Orthorhombic Tl2CrF5 from first principles

The starting structure is that of Tl2AlF5 (Cmcm), with Al replaced by Cr.

Method
VASP relaxed the atoms and the lattice in PBE+U, with PBE PAW potentials (F, Cr_pv, Tl_d), a 520 eV cutoff, Gaussian smearing of 0.05 eV, U = 3.7 eV on Cr d and 4×4×3 k-points along the computed cell's own vectors. r2SCAN was run once at that geometry, with no U, from the same starting spins. Its potential for Cr has the 3p shell in the core. The spins are collinear and spin–orbit coupling is left out, so no moment has an orbital part. An atom's moment is the part within a sphere round it, so the atoms' moments needn't add up to the cell's. In a test, such moments on V to Ni lay typically 0.2 to 0.4 μB from measured ordered moments. In a test, a search of spin orders like the one below ended with antiparallel spins for three in four known antiferromagnets, and with parallel ones for seven in eight ferromagnets.

Computing times, on virtual CPUs of a shared Intel Xeon server
Method | k-points | Work | Runs | Total CPU time
PBE+U (VASP) | 4×4×3 | 1 cell of 16 atoms, relaxed | 5 | 91 min
r2SCAN (VASP) | 4×4×3 | 1 cell of 16 atoms, fixed geometry | 1 | 53 min
A total includes any relaxation, mostly from another method's geometry, and further runs for band edges, spin states, other properties or references, whose cells and meshes can differ.

The PBE+U formation energy is against the pure elements, each relaxed by the same method but with no U on Cr. It includes the fitted corrections of Wang et al. (2021) that the Materials Project uses: −0.462 eV for each F and −1.999 eV for each Cr. In a test on known compounds, such values lay typically 0.05 eV per atom from measured enthalpies, and over 0.18 in one case of ten. It doesn't show whether the crystal is stable against other compounds.

Structure
The crystal is orthorhombic (Cmcm). Its 16-atom cell in extended XYZ format, in Å:
16
Lattice="4.6913 -4.4753 0 4.6913 4.4753 0 0 0 7.8126" pbc="T T T"
F 4.691 2.566 3.576
F 1.941 0 0
F 4.691 4.105 5.859
F 7.441 0 0
F 7.441 0 3.906
F 1.941 0 3.906
F 4.691 -2.566 4.237
F 4.691 2.566 0.33
F 4.691 -2.566 7.482
F 4.691 -4.105 1.953
Cr 0 0 3.906
Cr 0 0 0
Tl 6.931 -2.226 5.859
Tl 2.452 2.226 1.953
Tl 2.452 -2.226 5.859
Tl 6.931 2.226 1.953

Spin moments in μB, in the same order of atoms:
PBE+U: 0.00 0.00 0.00 0.00 0.00 0.00 0.00 0.00 0.00 0.00 2.90 −2.90 0.00 0.00 0.00 0.00
r2SCAN: 0.02 −0.01 0.00 −0.01 0.01 0.01 0.02 −0.02 −0.02 0.00 2.85 −2.85 0.00 0.00 0.00 0.00

Results
Net spin moment of the 16-atom cell: PBE+U gives 0.00 μB, r2SCAN gives 0.00 μB
Formation energy: PBE+U gives −2.580 eV/atom
Volume: PBE+U gives 20.50 Å³ per atom

In PBE+U the state given has antiparallel spins that cancel, and a gap at the computed k-points. Its spins started with sizes of 4 μB on Cr. The crystal was first relaxed from a start with parallel spins, and one other pattern of signs was then tried at that geometry. That lay 5 meV per atom of Cr below the first state, so it was relaxed in its turn and is the one given. The first had parallel spins, with a net moment of 6.00 μB for this cell. So small a difference leaves the true order open. The relaxation kept the symmetry of the atoms and their starting spins. Any distortions of under 0.02 Å were then averaged out.